Trigonal Sn2Pb3Si3 from first principles

Sn2Pb3Si3 was modelled from Sn2Ge3Si3 (P3m1; itself made from Ge by substitution) by replacing Ge by Pb.

How was it computed?
The geometry is from LDA (GPAW, 550 eV cutoff) under symmetry constraints. Values from the machine-learned potential MACE-MPA-0 follow a separate relaxation.

Computing times, on virtual CPUs of a shared server
Method | k-points | One run
LDA (GPAW) | 10×10×3 | 3.3 min on 2 CPUs
r2SCAN (VASP) | 10×10×3 | not given
MACE-MPA-0 | n/a | under 1 s on 1 CPU
One run is the wall time to compute the 8-atom cell from scratch, at fixed geometry with those k-points, plus any analysis of its bands, orbitals and charges, which differs between methods.

The density of states is a broadened average over interpolated bands, and can be 20% or more from the value at the Fermi level itself.

Where are the atoms?
The crystal is trigonal (P3m1). Its primitive cell in POSCAR format:
Sn2Pb3Si3
1.0
2.1788 -3.7738 0
-4.3576 0 0
0 0 -14.4695
Si Pb Sn
3 3 2
Direct
0 0 0.4052
0 0 0.0908
0.3333 0.6667 0.8478
0 0 0.908
0.3333 0.6667 0.6652
0.6667 0.3333 0.1506
0 0 0.5817
0.6667 0.3333 0.3508

What is known of its stability?
At 0 K, MACE-MPA-0 finds no imaginary vibration in a supercell of 32 atoms. In LDA it is unstable against its elements.

What does the calculation predict?
Formation energy (eV/atom): LDA gives 0.322, MACE-MPA-0 gives 0.326
Volume per atom (Å³): LDA gives 29.74, MACE-MPA-0 gives 31.35
Bulk modulus (GPa): MACE-MPA-0 gives 44
Density of states at E_F (states/eV per atom): LDA gives 0.13

It has no band gap in LDA. Local-orbital RPBE in the program SIESTA disagrees on the volume per atom, giving 33.78 Å³.